Relaxed structures: PtAl2

In PtAl2, every Pt atom was replaced by Ti, Cu or Au. Each began in the structure of PtAl2, and the atoms and the lattice relaxed within its symmetry.

TiAl2 (Fm-3m), relaxed in PBEsol (Quantum ESPRESSO):
{"group": "Fm-3m", "cell": {"a": 6.146}, "sites": [["Al", "8c", 0.25, 0.25, 0.25], ["Ti", "4a", 0, 0, 0]]}

CuAl2 (Fm-3m), relaxed in PBEsol (Quantum ESPRESSO):
{"group": "Fm-3m", "cell": {"a": 5.72}, "sites": [["Al", "8c", 0.25, 0.25, 0.25], ["Cu", "4a", 0, 0, 0]]}

AuAl2 (Fm-3m), held on the lattice of PtAl2, relaxed in PBEsol (Quantum ESPRESSO):
{"group": "Fm-3m", "cell": {"a": 5.892}, "sites": [["Al", "8c", 0.25, 0.25, 0.25], ["Au", "4a", 0, 0, 0]]}

AuAl2 (Fm-3m), held on the lattice of PtAl2, relaxed in PBE (VASP):
{"group": "Fm-3m", "cell": {"a": 5.944}, "sites": [["Al", "8c", 0.25, 0.25, 0.25], ["Au", "4a", 0, 0, 0]]}
